Relaxed structures: Rh5Cu2

In Rh5Cu2, a fraction x of the Rh atoms was replaced by Ir. Every composition used one cell of 7 atoms with 5 of these sites, and the atoms and the lattice relaxed.

Rh5Cu2 (Immm), relaxed in r2SCAN+D3(BJ):
{"group": "Immm", "cell": {"a": 2.672, "b": 3.705, "c": 18.381}, "sites": [["Cu", "4i", 0, 0, 0.3567], ["Rh", "2c", 0, 0, 0.5], ["Rh", "4i", 0, 0, 0.0727], ["Rh", "4i", 0, 0, 0.2145]]}

Ir5Cu2 (Immm), relaxed in PBEsol:
{"group": "Immm", "cell": {"a": 2.701, "b": 3.748, "c": 18.514}, "sites": [["Cu", "4i", 0, 0, 0.357], ["Ir", "2c", 0, 0, 0.5], ["Ir", "4i", 0, 0, 0.0729], ["Ir", "4i", 0, 0, 0.2153]]}

Ir5Cu2 (Immm), relaxed in r2SCAN+D3(BJ):
{"group": "Immm", "cell": {"a": 2.701, "b": 3.747, "c": 18.507}, "sites": [["Cu", "4i", 0, 0, 0.3569], ["Ir", "2c", 0, 0, 0.5], ["Ir", "4i", 0, 0, 0.073], ["Ir", "4i", 0, 0, 0.2153]]}
